Relaxed structures: W3Mo2CrN6

Biaxial strain was applied to W3Mo2CrN6 in the (001) plane. Positive strain is tensile. Indices refer to the conventional cell of the ordered crystal (C2/m). The atoms and the rest of the lattice relaxed, so that the only stress is the imposed one.

W3Mo2CrN6 (C2/m), -1.2% biaxial strain in the (001) plane, spin-polarized, relaxed in PBE (VASP):
{"group": "C2/m", "cell": {"a": 12.171, "b": 2.829, "c": 7.527, "beta": 114.59}, "sites": [["Cr", "2d", 0, 0.5, 0.5], ["Mo", "4i", 0.1721, 0, 0.8427], ["N", "4i", 0.0285, 0.5, 0.8001], ["N", "4i", 0.1331, 0, 0.5342], ["N", "4i", 0.1923, 0, 0.1444], ["W", "2a", 0, 0, 0], ["W", "4i", 0.1648, 0.5, 0.3397]]}

W3Mo2CrN6 (C2/m), +1.2% biaxial strain in the (001) plane, spin-polarized, relaxed in PBE (VASP):
{"group": "C2/m", "cell": {"a": 12.466, "b": 2.898, "c": 7.46, "beta": 115.53}, "sites": [["Cr", "2d", 0, 0.5, 0.5], ["Mo", "4i", 0.1723, 0, 0.8416], ["N", "4i", 0.0299, 0.5, 0.8028], ["N", "4i", 0.1323, 0, 0.5302], ["N", "4i", 0.1933, 0, 0.1461], ["W", "2a", 0, 0, 0], ["W", "4i", 0.1639, 0.5, 0.338]]}

W3Mo2CrN6 (C2/m), +2.4% biaxial strain in the (001) plane, spin-polarized, relaxed in PBE (VASP):
{"group": "C2/m", "cell": {"a": 12.613, "b": 2.932, "c": 7.428, "beta": 115.93}, "sites": [["Cr", "2d", 0, 0.5, 0.5], ["Mo", "4i", 0.1726, 0, 0.8412], ["N", "4i", 0.0305, 0.5, 0.8041], ["N", "4i", 0.1322, 0, 0.5285], ["N", "4i", 0.1937, 0, 0.147], ["W", "2a", 0, 0, 0], ["W", "4i", 0.1634, 0.5, 0.3372]]}

W3Mo2CrN6 (C2/m), +2.4% biaxial strain in the (001) plane, other dimensions held, spin-polarized, relaxed in PBE (VASP):
{"group": "C2/m", "cell": {"a": 12.615, "b": 2.932, "c": 7.525, "beta": 115.63}, "sites": [["Cr", "2d", 0, 0.5, 0.5], ["Mo", "4i", 0.1731, 0, 0.8425], ["N", "4i", 0.03, 0.5, 0.8037], ["N", "4i", 0.133, 0, 0.53], ["N", "4i", 0.1931, 0, 0.1459], ["W", "2a", 0, 0, 0], ["W", "4i", 0.1636, 0.5, 0.3376]]}
